Relaxed structures: InSe

Biaxial strain was applied to InSe in the (0001) plane. Positive strain is tensile. The atoms and the rest of the lattice relaxed, so that the only stress is the imposed one.

InSe (P63/mmc), -0.8% biaxial strain in the (0001) plane, relaxed in PBE+D3(BJ) (VASP):
{"group": "P6_3/mmc", "cell": {"a": 4.001, "c": 16.859}, "sites": [["In", "4f", "1/3", "2/3", 0.1672], ["Se", "4f", "1/3", "2/3", 0.5897]]}

InSe (P63/mmc), +0.8% biaxial strain in the (0001) plane, relaxed in PBE+D3(BJ) (VASP):
{"group": "P6_3/mmc", "cell": {"a": 4.065, "c": 16.683}, "sites": [["In", "4f", "1/3", "2/3", 0.1662], ["Se", "4f", "1/3", "2/3", 0.5901]]}

InSe (P63/mmc), +1.6% biaxial strain in the (0001) plane, relaxed in PBE+D3(BJ) (VASP):
{"group": "P6_3/mmc", "cell": {"a": 4.098, "c": 16.587}, "sites": [["In", "4f", "1/3", "2/3", 0.1656], ["Se", "4f", "1/3", "2/3", 0.5902]]}

InSe (P63/mmc), +1.6% biaxial strain in the (0001) plane, other dimensions held, relaxed in PBE+D3(BJ) (VASP):
{"group": "P6_3/mmc", "cell": {"a": 4.098, "c": 16.774}, "sites": [["In", "4f", "1/3", "2/3", 0.1664], ["Se", "4f", "1/3", "2/3", 0.5915]]}
